Relaxed structures: Ni2VPO7

One point defect at a time was put into Ni2VPO7: O vacancy (site 1 of 5); O vacancy (site 3 of 5). The perfect cell has 33 atoms. Its lattice was held, and the atoms relaxed.

Ni2VPO7 (Cm), spin-polarized, relaxed in r2SCAN:
{"group": "Cm", "cell": {"a": 6.269, "b": 8.335, "c": 4.72, "beta": 102.04}, "sites": [["Ni", "4b", 0.0005, 0.1853, 0.0016], ["O", "2a", 0.0792, 0, 0.325], ["O", "2a", 0.3727, 0.5, 0.7641], ["O", "2a", 0.4705, 0, 0.4582], ["O", "4b", 0.239, 0.326, 0.2131], ["O", "4b", 0.2674, 0.1523, 0.7775], ["P", "2a", 0.2702, 0, 0.5968], ["V", "2a", 0.2439, 0.5, 0.4048]]}

A neutral O vacancy (site 1 of 5) in Ni2VPO7 (Cm), 33-atom cell, spin-polarized, relaxed in r2SCAN (doubtful):
32
Lattice="5.2905 0 4.6095 4.1136 -4.1674 -4.6215 4.1136 4.1674 -4.6215" pbc="T T T"
O 8.731 0 -7.714
O 11 0 -6.417
P 9.453 0 -6.333
O 6.645 0 -5.743
O 9.111 -1.293 -5.567
O 9.111 1.293 -5.567
Ni 4.156 -2.648 -4.583
Ni 7.152 -1.504 -4.641
Ni 7.152 1.504 -4.641
Ni 4.156 2.648 -4.583
O 8.148 -2.821 -3.697
O 8.148 2.821 -3.697
O 5.368 -1.423 -3.598
O 5.368 1.423 -3.598
O 7.41 0 -3.179
V 11.622 0 -2.829
V 5.163 0 -2.704
O 9.781 0 -2.728
O 3.353 0 -2.467
P 8.447 0 -2.018
P 1.983 0 -1.802
O 8.264 -1.273 -1.163
O 8.264 1.273 -1.163
O 5.716 0 -1.065
O 1.775 -1.278 -0.99
O 1.775 1.278 -0.99
Ni 6.47 -1.623 -0.21
Ni 6.47 1.623 -0.21
O 7.692 -2.695 0.84
O 7.692 2.695 0.84
O 6.241 0 1.636
V 4.291 0 1.817

A neutral O vacancy (site 1 of 5) in Ni2VPO7 (Cm), 33-atom cell, spin-polarized, relaxed in PBEsol:
32
Lattice="5.2446 0 4.6135 4.0752 -4.1406 -4.6224 4.0752 4.1406 -4.6224" pbc="T T T"
O 8.682 0 -7.656
O 10.917 0 -6.255
P 9.355 0 -6.227
O 6.583 0 -5.815
O 5.819 -2.849 -5.608
O 5.819 2.849 -5.608
O 8.994 -1.312 -5.487
O 8.994 1.312 -5.487
Ni 7.048 -1.486 -4.66
Ni 7.048 1.486 -4.66
Ni 4.165 -2.717 -4.539
Ni 4.165 2.717 -4.539
O 7.872 -2.824 -3.674
O 7.872 2.824 -3.674
O 5.32 -1.411 -3.623
O 5.32 1.411 -3.623
O 7.359 0 -3.195
V 11.533 0 -2.902
O 9.749 0 -2.839
V 5.113 0 -2.702
O 3.282 0 -2.504
P 8.424 0 -2.05
P 1.925 0 -1.805
O 8.305 -1.284 -1.198
O 8.305 1.284 -1.198
O 5.713 0 -1.059
Ni 6.527 -1.565 -0.307
Ni 6.527 1.565 -0.307
O 7.659 -2.657 0.847
O 7.659 2.657 0.847
O 6.064 0 1.704
V 4.171 0 1.824

A neutral O vacancy (site 1 of 5) in Ni2VPO7 (Cm), 33-atom cell, spin-polarized, relaxed in r2SCAN+rVV10:
32
Lattice="5.2847 0 4.6007 4.099 -4.1492 -4.6012 4.099 4.1492 -4.6012" pbc="T T T"
O 8.636 0 -7.787
O 10.916 0 -6.603
P 9.378 0 -6.417
O 6.646 0 -5.75
O 9.059 -1.28 -5.638
O 9.059 1.28 -5.638
Ni 7.18 -1.537 -4.627
Ni 7.18 1.537 -4.627
Ni 4.12 -2.543 -4.505
Ni 4.12 2.543 -4.505
O 8.452 -2.687 -3.683
O 8.452 2.687 -3.683
O 5.439 -1.463 -3.618
O 5.439 1.463 -3.618
O 7.396 0 -3.114
V 11.446 0 -2.777
V 5.25 0 -2.717
O 9.704 0 -2.575
O 3.413 0 -2.461
P 2.032 0 -1.855
P 8.328 0 -1.877
O 1.757 -1.27 -1.039
O 8.173 -1.275 -1.04
O 5.694 0 -1.048
O 1.757 1.27 -1.039
O 8.173 1.275 -1.04
Ni 6.23 -1.565 -0.028
Ni 6.23 1.565 -0.028
O 7.598 -2.721 0.923
O 7.598 2.721 0.923
O 6.357 0 1.506
V 4.316 0 1.778

A neutral O vacancy (site 3 of 5) in Ni2VPO7 (Cm), 33-atom cell, spin-polarized, relaxed in r2SCAN:
32
Lattice="5.2905 0 4.6095 4.1136 -4.1674 -4.6215 4.1136 4.1674 -4.6215" pbc="T T T"
P 9.149 0 -6.544
O 6.652 0 -5.681
O 9.125 -1.271 -5.613
O 9.125 1.271 -5.613
Ni 7.272 -1.549 -4.615
Ni 7.272 1.549 -4.615
O 5.393 -1.456 -3.64
O 5.393 1.456 -3.64
O 7.43 0 -3.122
V 5.268 0 -2.746
V 11.537 0 -2.738
O 9.759 0 -2.555
O 3.515 0 -2.445
P 2.091 0 -1.885
P 8.374 0 -1.88
O 5.74 0 -1.09
O 1.876 -1.271 -1.047
O 8.184 -1.269 -1.042
O 1.876 1.271 -1.047
O 8.184 1.269 -1.042
Ni 9.438 -2.593 -0.077
Ni 9.438 2.593 -0.077
Ni 6.264 -1.554 0.028
Ni 6.264 1.554 0.028
O 7.715 -2.735 1.014
O 4.408 -1.433 0.997
O 4.408 1.433 0.997
O 7.715 2.735 1.014
O 6.5 0 1.451
V 4.129 0 1.881
O 2.379 0 2.056
O 4.698 0 3.517

A neutral O vacancy (site 3 of 5) in Ni2VPO7 (Cm), 33-atom cell, spin-polarized, relaxed in PBEsol:
32
Lattice="5.2446 0 4.6135 4.0752 -4.1406 -4.6224 4.0752 4.1406 -4.6224" pbc="T T T"
P 9.079 0 -6.538
O 6.636 0 -5.674
O 9.032 -1.284 -5.622
O 9.032 1.284 -5.622
Ni 4.119 -2.651 -4.648
Ni 7.199 -1.526 -4.611
Ni 7.199 1.526 -4.611
Ni 4.119 2.651 -4.648
O 5.356 -1.47 -3.657
O 5.356 1.47 -3.657
O 7.355 0 -3.126
V 5.234 0 -2.765
V 11.442 0 -2.74
O 3.47 0 -2.499
O 9.676 0 -2.509
P 2.068 0 -1.882
P 8.28 0 -1.847
O 5.668 0 -1.081
O 1.86 -1.279 -1.043
O 8.078 -1.283 -1.021
O 1.86 1.279 -1.043
O 8.078 1.283 -1.021
Ni 6.21 -1.523 0.017
Ni 6.21 1.523 0.017
O 7.655 -2.709 1.004
O 4.376 -1.444 0.977
O 4.376 1.444 0.977
O 7.655 2.709 1.004
O 6.388 0 1.464
V 4.132 0 1.871
O 2.363 0 2.044
O 4.651 0 3.534

A neutral O vacancy (site 3 of 5) in Ni2VPO7 (Cm), 33-atom cell, spin-polarized, relaxed in r2SCAN+rVV10:
32
Lattice="5.2847 0 4.6007 4.099 -4.1492 -4.6012 4.099 4.1492 -4.6012" pbc="T T T"
P 9.116 0 -6.524
O 9.096 -1.271 -5.593
O 6.621 0 -5.645
O 9.096 1.271 -5.593
Ni 7.25 -1.547 -4.59
Ni 7.25 1.547 -4.59
O 5.384 -1.461 -3.613
O 5.384 1.461 -3.613
O 7.408 0 -3.104
V 5.257 0 -2.727
V 11.515 0 -2.712
O 9.735 0 -2.547
O 3.502 0 -2.448
P 2.083 0 -1.879
P 8.355 0 -1.865
O 5.719 0 -1.072
O 1.87 -1.271 -1.041
O 8.165 -1.269 -1.028
O 1.87 1.271 -1.041
O 8.165 1.269 -1.028
Ni 9.42 -2.583 -0.059
Ni 9.42 2.583 -0.059
Ni 6.255 -1.554 0.036
Ni 6.255 1.554 0.036
O 7.703 -2.712 1.027
O 4.406 -1.436 1.004
O 4.406 1.436 1.004
O 7.703 2.712 1.027
O 6.479 0 1.453
V 4.124 0 1.881
O 2.37 0 2.029
O 4.681 0 3.518

A neutral O vacancy (site 3 of 5) in Ni2VPO7 (Cm), 33-atom cell, spin-polarized, relaxed in HSE06:
32
Lattice="5.3104 0 4.6046 4.1318 -4.1987 -4.6197 4.1318 4.1987 -4.6197" pbc="T T T"
O 10.674 0 -7.127
P 9.187 0 -6.525
O 6.685 0 -5.715
O 9.172 -1.267 -5.586
O 9.172 1.267 -5.586
Ni 7.315 -1.559 -4.623
Ni 7.315 1.559 -4.623
O 5.401 -1.433 -3.64
O 5.401 1.433 -3.64
O 7.47 0 -3.127
V 5.277 0 -2.748
V 11.555 0 -2.747
O 9.795 0 -2.544
O 3.545 0 -2.405
P 2.105 0 -1.883
P 8.4 0 -1.884
O 5.777 0 -1.121
O 1.886 -1.269 -1.047
O 8.22 -1.266 -1.047
O 1.886 1.269 -1.047
O 8.22 1.266 -1.047
Ni 9.477 -2.59 -0.11
Ni 9.477 2.59 -0.11
Ni 6.282 -1.565 0.025
Ni 6.282 1.565 0.025
O 7.732 -2.791 1.011
O 4.408 -1.41 1.003
O 4.408 1.41 1.003
O 7.732 2.791 1.011
O 6.567 0 1.434
V 4.124 0 1.886
O 4.74 0 3.488
